Computed properties of SrCuBr4 (I4/mcm)

This crystal was built from SrCuF4 (I4/mcm) by replacing F by Br.

We optimised the atoms and lattice with plane-wave r2SCAN in VASP, keeping the symmetry. We then ran the hybrid HSE06 (VASP) on the result. For comparison we relaxed it with PBEsol (VASP) and the machine-learned potential SevenNet-0.

Computing times, on virtual CPUs of a shared Intel Xeon server
Method | k-points | One run
r2SCAN (VASP) | 6×6×6 | not given
r2SCAN (GPAW) | 6×6×6 | 16 min on 8 CPUs
PBEsol (VASP) | 6×6×6 | not given
TASK (VASP) | 6×6×6 | not given
HSE06 (VASP) | 3×3×3 | not given
SevenNet-0 | n/a | under 1 s on 1 CPU
PBEsol+DMFT (w2dynamics) | 6×6×6 | not given
One run is the wall time to compute the 12-atom cell from scratch, at fixed geometry with those k-points, plus any analysis of its bands, orbitals and charges, which differs between methods. DMFT's k-points and times are for primitive cells, which can have fewer atoms, and one run covers its bands and all the iterations of its loop.

The formation energy's elemental references include the Br2 molecule. The density of states is a broadened average over interpolated bands, and can be 20% or more from the value at the Fermi level itself. The spins were started parallel, and another order may lie lower.

Band gap (eV): r2SCAN gives 0.29, HSE06 gives 1.50, PBEsol gives 0.00
Formation energy (eV/atom): r2SCAN gives −1.488, SevenNet-0 gives −1.288
Spin moment per atom (μB): r2SCAN gives 0.17, HSE06 gives 0.17, PBEsol gives 0.08
Volume per atom (Å³): r2SCAN gives 29.75, SevenNet-0 gives 30.48
Bulk modulus (GPa): SevenNet-0 gives 26
Density of states within 0.4 eV of E_F (states/eV per atom): PBEsol gives 0.37

The r2SCAN gap is so narrow that the bands may be crossed or inverted. Local-orbital LDA in the program SIESTA disagrees on the density of states within 0.4 eV of E_F, giving 0.52 states/eV per atom. Dynamical mean-field theory (PBEsol+DMFT in w2dynamics; U = 9.4 eV and J = 0.98 eV on Cu d; a static U of 3 eV on Br p) describes the paramagnet at 600 K. Such results depend on U and J, and some true Mott insulators stay metals. The paramagnet is a Fermi liquid. It has a mass enhancement of 1.0 and no large unscreened d moment.

At 0 K, SevenNet-0 finds no imaginary vibration at the zone centre.

{"space_group": "I4/mcm (No. 140)", "abc_angstrom": [7.303, 7.303, 13.388], "angles": [90, 90, 90], "sites": [["Br", "16l", 0.3303, 0.1697, 0.1268], ["Cu", "4d", 0, 0.5, 0], ["Sr", "4a", 0, 0, 0.25]]}